Relaxed structures: TiSn2Se6

In TiSn2Se6, every Se atom was replaced by S or Te. Each began in the structure of TiSn2Se6, and the atoms and the lattice relaxed within its symmetry.

TiSn2S6 (P-3m1), held on the lattice of TiSn2Se6, relaxed in PBE+D3(BJ) (GPAW) (doubtful):
{"group": "P-3m1", "cell": {"a": 3.735, "c": 17.815}, "sites": [["S", "2d", "1/3", "2/3", 0.0714], ["S", "2d", "1/3", "2/3", 0.4072], ["S", "2d", "1/3", "2/3", 0.7568], ["Sn", "2c", 0, 0, 0.3252], ["Ti", "1a", 0, 0, 0]]}
